Computed properties of MnMoSeS (P3m1)

MnMoSeS was derived from TiMoSeS (P3m1; itself made from VSe by substitution) by replacing Ti by Mn.

Method
The geometry is from PBEsol (Quantum ESPRESSO, 50 Ry cutoff) under symmetry constraints. Single-point runs followed with r2SCAN (VASP). Values from the machine-learned potential MACE-MPA-0 and PBE (VASP) follow a separate relaxation.

Computing times, on virtual CPUs of a shared server
Method | k-points | One run
PBEsol (Quantum ESPRESSO) | 12×12×5 | 2.5 min on 4 CPUs
PBE (VASP) | 12×12×5 | not given
r2SCAN (VASP) | 12×12×5 | not given
MACE-MPA-0 | n/a | under 1 s on 1 CPU
One run is the wall time to compute the 4-atom cell from scratch, at fixed geometry with those k-points, plus any analysis of its bands, orbitals and charges, which differs between methods.

A machine-learned potential finds that this structure, once disturbed, distorts and gains at least 79 meV per atom. The density of states is a broadened average over interpolated bands, and can be 20% or more from the value at the Fermi level itself. The formation energy's elemental references include antiferromagnetic fcc Mn and the S8 molecule. The Fermi velocity is from interpolated bands, which at times puts it 10 to 20% too low. The spins were started parallel, and another order may lie lower.

Structure
The crystal is trigonal (P3m1). Its primitive cell in fractional coordinates:
a, b, c = 3.253, 3.253, 6.239 Å; α, β, γ = 90°, 90°, 120°
S 0.6667 0.3333 0.7306
Mn 0 0 0.5273
Se 0.3333 0.6667 0.2658
Mo 0 0 0.9763

Properties
Formation energy (eV/atom): PBEsol gives −0.344, MACE-MPA-0 gives −0.214
Spin moment per atom (μB): PBEsol gives 0.45, r2SCAN gives 0.77, PBE gives 0.91
Volume per atom (Å³): PBEsol gives 14.30, MACE-MPA-0 gives 16.07
Bulk modulus (GPa): MACE-MPA-0 gives 68
Density of states at E_F (states/eV per atom): PBEsol gives 0.75, r2SCAN gives 0.78, PBE gives 0.77
Mean Fermi velocity (10⁵ m/s): PBEsol gives 3.4, r2SCAN gives 3.3, PBE gives 3.3

It has no band gap in PBEsol, and the states at the Fermi level are mainly Mn d and Mo d. Local-orbital PBE in the program CP2K has no result, as it failed a test of convergence.

Stability
At 0 K, MACE-MPA-0 finds it unstable, with imaginary vibration in a supercell of 16 atoms (down to 203i cm⁻¹).